Relaxed structures: RhCoPt2

In RhCoPt2, every Pt atom was replaced by Ni, Pd, Ir or Au. Each began in the structure of RhCoPt2, and the atoms and the lattice relaxed within its symmetry.

RhCoAu2 (C2/m), held on the lattice of RhCoPt2, spin-polarized, relaxed in PBEsol:
{"group": "C2/m", "cell": {"a": 8.898, "b": 2.695, "c": 4.661, "beta": 100.34}, "sites": [["Au", "4i", 0.2458, 0, 0.2452], ["Co", "2b", 0, 0.5, 0], ["Rh", "2c", 0, 0, 0.5]]}
